Crystal record: Y4CuAg3Se8 (P3m1)

Y4CuAg3Se8 was modelled from YCuSe2 (P3m1) by replacing 75% of the Cu by Ag in an ordered pattern.

The geometry is from HSE06 (VASP, 500 eV cutoff) under symmetry constraints. Values from r2SCAN (VASP) and the machine-learned potential MACE-MPA-0 follow a separate relaxation.

Computing times, on virtual CPUs of a shared Intel Xeon server
Method | k-points | One run
HSE06 (VASP) | 2×2×2 | 6.6 min on 16 CPUs
r2SCAN (VASP) | 4×4×4 | 4 min on 12 CPUs
MACE-MPA-0 | n/a | under 1 s on 1 CPU
One run is the wall time to compute the 16-atom cell from scratch, at fixed geometry with those k-points, plus any analysis of its bands, orbitals and charges, which differs between methods. Semilocal runs correct the energies, forces and stresses of HSE06 (VASP) for a coarse k-mesh, and a single run's time leaves them out.

The HSE06 k-mesh is coarse, which can put its gap about 0.1 eV off.

Property | Method and value
Band gap (eV) | HSE06 gives 2.43, r2SCAN gives 1.74
Formation energy (eV/atom) | HSE06 gives −1.446, r2SCAN gives −1.421, MACE-MPA-0 gives −1.220
Volume per atom (Å³) | HSE06 gives 25.70, r2SCAN gives 25.50, MACE-MPA-0 gives 26.13
Bulk modulus (GPa) | MACE-MPA-0 gives 53

In HSE06 the gap is indirect; the conduction edge is mainly Y d.

At 0 K, MACE-MPA-0 finds no imaginary vibration in a supercell of 32 atoms. Its HSE06 energy of mixing from YCuSe2 and YAgSe2 in the P3m1 structure is +7 meV/atom.

The crystal is trigonal (P3m1). Its primitive cell in POSCAR format:
Y4CuAg3Se8
1.0
0 0 -6.8047
4.1763 -7.2335 0
-4.1763 -7.2335 0
Ag Cu Se Y
3 1 8 4
Direct
0.5916 0.8332 0.8332
0.5916 0.8332 0.3336
0.5916 0.3336 0.8332
0.6028 0.3333 0.3333
0.2118 0.8371 0.8371
0.2118 0.8371 0.3258
0.2118 0.3258 0.8371
0.2395 0.3333 0.3333
0.7573 0.1738 0.6523
0.7573 0.1738 0.1738
0.7734 0.6667 0.6667
0.7573 0.6523 0.1738
0.9868 0 0
0.0114 0.0035 0.4982
0.0114 0.4982 0.0035
0.0114 0.4982 0.4982